Relaxed structures: Mg2ScPd2

Films of Mg2ScPd2 were cut with (0001), (10-10), (11-20) or (10-11) faces. Each has the bulk's composition, and bare surfaces. Indices refer to the conventional cell of the ordered crystal (P-3m1). The in-plane lattice was held at the bulk's, and all atoms relaxed.

Mg2ScPd2 (P-3m1), relaxed in PBEsol:
{"group": "P-3m1", "cell": {"a": 4.487, "c": 5.49}, "sites": [["Mg", "2d", "1/3", "2/3", 0.3584], ["Pd", "2d", "1/3", "2/3", 0.8568], ["Sc", "1a", 0, 0, 0]]}

The (0001) surface of Mg2ScPd2 (P-3m1), 11.0 Å film, relaxed in r2SCAN:
10
Lattice="4.5116 0 0 -2.2558 3.9072 0 0 0 22.4254" pbc="T T F"
Mg 2.256 1.302 6.547
Pd 0 2.605 7.663
Sc 0 0 8.472
Pd 2.256 1.302 9.277
Mg 0 2.605 10.415
Mg 2.256 1.302 12.01
Pd 0 2.605 13.148
Sc 0 0 13.953
Pd 2.256 1.302 14.762
Mg 0 2.605 15.878

The (0001) surface of Mg2ScPd2 (P-3m1), 11.0 Å film, relaxed in PBEsol:
10
Lattice="4.4868 0 0 -2.2434 3.8857 0 0 0 22.4254" pbc="T T F"
Mg 2.243 1.295 6.563
Pd 0 2.59 7.692
Sc 0 0 8.491
Pd 2.243 1.295 9.272
Mg 0 2.59 10.422
Mg 2.243 1.295 12.003
Pd 0 2.59 13.153
Sc 0 0 13.935
Pd 2.243 1.295 14.733
Mg 0 2.59 15.862

The (10-10) surface of Mg2ScPd2 (P-3m1), 11.7 Å film, relaxed in r2SCAN:
15
Lattice="4.5116 0 0 0 5.5215 0 0 0 23.3618" pbc="T T F"
Mg 0 2.005 6.621
Pd 0 4.717 6.622
Sc 2.256 5.254 7.823
Pd 0 0.777 9.029
Mg 0 3.515 9.206
Mg 2.256 1.946 10.348
Pd 2.256 4.705 10.394
Sc 0 0 11.681
Pd 2.256 0.816 12.968
Mg 2.256 3.576 13.014
Mg 0 2.007 14.156
Pd 0 4.744 14.333
Sc 2.256 0.268 15.539
Pd 0 0.804 16.74
Mg 0 3.517 16.741

The (10-10) surface of Mg2ScPd2 (P-3m1), 11.7 Å film, relaxed in PBEsol:
15
Lattice="4.4868 0 0 0 5.4899 0 0 0 23.3618" pbc="T T F"
Mg 0 1.989 6.636
Pd 0 4.693 6.658
Sc 2.243 5.231 7.839
Pd 0 0.759 9.05
Mg 0 3.493 9.223
Mg 2.243 1.937 10.359
Pd 2.243 4.694 10.402
Sc 0 0 11.681
Pd 2.243 0.796 12.96
Mg 2.243 3.552 13.002
Mg 0 1.996 14.138
Pd 0 4.731 14.312
Sc 2.243 0.259 15.522
Pd 0 0.797 16.704
Mg 0 3.5 16.725

The (11-20) surface of Mg2ScPd2 (P-3m1), 9.0 Å film, relaxed in r2SCAN:
20
Lattice="5.5215 0 0 0 7.8144 0 0 0 19.7302" pbc="T T F"
Mg 3.529 1.275 6.494
Mg 1.993 6.539 6.494
Pd 0.778 1.264 6.574
Sc 0 3.907 6.586
Pd 4.744 6.551 6.574
Mg 1.979 2.606 8.728
Pd 4.71 2.617 8.711
Pd 0.811 5.197 8.711
Mg 3.543 5.209 8.728
Sc 0 0 8.756
Pd 0.811 1.29 11.019
Mg 3.543 1.301 11.002
Sc 0 3.907 10.974
Mg 1.979 6.513 11.002
Pd 4.71 6.524 11.019
Sc 0 0 13.144
Mg 1.993 2.632 13.237
Pd 4.744 2.644 13.157
Pd 0.778 5.171 13.157
Mg 3.529 5.182 13.237

The (11-20) surface of Mg2ScPd2 (P-3m1), 9.0 Å film, relaxed in PBEsol:
20
Lattice="5.4899 0 0 0 7.7713 0 0 0 19.7302" pbc="T T F"
Mg 3.509 1.272 6.501
Mg 1.981 6.499 6.501
Pd 0.763 1.256 6.591
Sc 0 3.886 6.592
Pd 4.726 6.515 6.591
Mg 1.969 2.59 8.736
Pd 4.7 2.605 8.717
Pd 0.79 5.167 8.717
Mg 3.521 5.182 8.736
Sc 0 0 8.759
Pd 0.79 1.281 11.013
Mg 3.521 1.296 10.994
Sc 0 3.886 10.971
Mg 1.969 6.475 10.994
Pd 4.7 6.49 11.013
Sc 0 0 13.138
Pd 4.726 2.629 13.139
Pd 0.763 5.142 13.139
Mg 1.981 2.613 13.229
Mg 3.509 5.158 13.229

The (10-11) surface of Mg2ScPd2 (P-3m1), 12.7 Å film, relaxed in r2SCAN:
20
Lattice="4.5116 0 0 -2.2558 6.7641 0 0 0 24.4703" pbc="T T F"
Mg 0 5.97 6.618
Pd 0 0.801 7.03
Sc 2.256 2.325 7.424
Pd 0 3.696 8.071
Mg 2.256 5.361 8.502
Mg 0 1.401 9.642
Pd 2.256 3.083 10.013
Sc 0 4.49 10.669
Pd 2.256 5.919 11.236
Mg 2.256 0.861 11.602
Mg 2.256 3.662 12.868
Pd 0 5.368 13.235
Sc 0 0.033 13.802
Pd 2.256 1.441 14.457
Mg 0 3.122 14.828
Mg 0 5.926 15.968
Pd 0 0.827 16.399
Sc 2.256 2.198 17.046
Pd 0 3.722 17.441
Mg 2.256 5.318 17.852

The (10-11) surface of Mg2ScPd2 (P-3m1), 12.7 Å film, relaxed in PBEsol:
20
Lattice="4.4868 0 0 -2.2434 6.7259 0 0 0 24.4703" pbc="T T F"
Mg 0 5.941 6.641
Pd 0 0.814 7.056
Sc 2.243 2.307 7.449
Pd 0 3.662 8.095
Mg 2.243 5.335 8.524
Mg 0 1.395 9.668
Pd 2.243 3.075 10.017
Sc 0 4.469 10.671
Pd 2.243 5.874 11.252
Mg 2.243 0.857 11.611
Mg 2.243 3.64 12.859
Pd 0 5.349 13.219
Sc 0 0.029 13.799
Pd 2.243 1.423 14.453
Mg 0 3.103 14.802
Mg 0 5.889 15.946
Pd 0 0.836 16.375
Sc 2.243 2.191 17.021
Pd 0 3.684 17.414
Mg 2.243 5.283 17.83
